Relaxed structures: LaYNb2O8

In LaYNb2O8, a fraction x of the Nb atoms was replaced by Ta. Every composition used one cell of 12 atoms with 2 of these sites, and the atoms and the lattice relaxed.

LaYNb2O8 (C2), relaxed in PBEsol (GPAW):
{"group": "C2", "cell": {"a": 7.117, "b": 11.146, "c": 5.104, "beta": 130.81}, "sites": [["La", "2b", 0, 0.6301, 0.5], ["Nb", "2a", 0, 0.8962, 0], ["Nb", "2b", 0, 0.1028, 0.5], ["O", "4c", 0.1411, 0.2098, 0.3954], ["O", "4c", 0.1646, 0.7954, 0.9247], ["O", "4c", 0.2383, 0.9654, 0.4525], ["O", "4c", 0.2438, 0.0295, 0.9434], ["Y", "2a", 0, 0.3709, 0]]}
